Relaxed structures: Ti2C

In Ti2C, one Ti atom in 16 was replaced by Li, Zn or Ga. All runs used one cell of 24 atoms, in which the atoms and the lattice relaxed.

Li substituting for Ti in Ti2C (I41/amd), 1 in 16, relaxed in PBEsol (VASP):
24
Lattice="-0.0083 4.2694 4.2694 0 4.2803 -4.2803 -8.5303 0.0083 0.0083" pbc="T T T"
Ti -7.394 3.175 -3.124
Ti -7.394 1.156 -1.105
C -7.512 3.218 -1.062
Li -5.38 3.166 -1.114
Ti -3.15 5.402 -1.12
C -1.064 5.351 -1.074
Ti -1.064 3.26 -1.021
Ti -7.509 5.293 -1.024
Ti -5.301 1.015 1.015
Ti -7.509 3.256 1.013
Ti -1.027 5.298 1.018
C -5.342 7.489 1.017
Ti -3.264 7.528 1.017
C -3.223 1.073 1.073
Ti -1.121 1.117 1.117
Ti -3.15 3.161 1.122
C -1.064 3.206 1.071
C -7.449 5.349 1.069
Ti -5.372 5.425 1.145
Ti -5.282 3.221 3.221
C -3.194 3.209 3.209
Ti -1.1 3.162 3.162
C -5.342 5.297 3.209
Ti -3.264 5.297 3.247

Zn substituting for Ti in Ti2C (I41/amd), 1 in 16, relaxed in PBEsol (VASP):
24
Lattice="-0.0093 4.2627 4.2627 0 4.2719 -4.2719 -8.5145 0.0092 0.0092" pbc="T T T"
Ti -7.385 3.164 -3.127
Ti -7.385 1.145 -1.108
C -7.48 3.211 -1.06
C -1.069 5.333 -1.078
Ti -3.164 5.378 -1.122
Ti -1.046 3.246 -1.026
Zn -5.279 3.251 -1.021
Ti -7.492 5.288 -1.022
Ti -5.294 1.021 1.021
Ti -7.492 3.25 1.016
Ti -1.031 5.284 1.012
C -5.334 7.472 1.031
Ti -3.261 7.509 1.015
C -3.218 1.065 1.065
Ti -1.125 1.11 1.11
Ti -3.164 3.15 1.106
C -1.069 3.194 1.061
C -7.445 5.339 1.067
Ti -5.368 5.394 1.123
Ti -5.285 3.23 3.23
C -3.202 3.197 3.197
Ti -1.112 3.151 3.151
C -5.334 5.302 3.2
Ti -3.261 5.287 3.237

Ga substituting for Ti in Ti2C (I41/amd), 1 in 16, relaxed in PBEsol (VASP):
24
Lattice="-0.0081 4.2629 4.2629 0 4.2698 -4.2698 -8.5183 0.0081 0.0081" pbc="T T T"
Ti -7.388 3.158 -3.129
Ti -7.388 1.14 -1.112
C -7.466 3.21 -1.06
C -1.072 5.329 -1.079
Ti -3.166 5.373 -1.123
Ti -1.035 3.244 -1.025
Ga -5.278 3.26 -1.01
Ti -7.499 5.291 -1.021
Ti -5.296 1.021 1.021
Ti -7.499 3.249 1.022
Ti -1.029 5.28 1.01
C -5.334 7.469 1.05
Ti -3.259 7.506 1.012
C -3.218 1.062 1.062
Ti -1.128 1.108 1.108
Ti -3.166 3.146 1.103
C -1.072 3.191 1.059
C -7.452 5.335 1.065
Ti -5.37 5.39 1.12
Ti -1.119 3.149 3.149
Ti -5.288 3.238 3.238
C -3.208 3.192 3.192
C -5.334 5.319 3.199
Ti -3.259 5.282 3.236
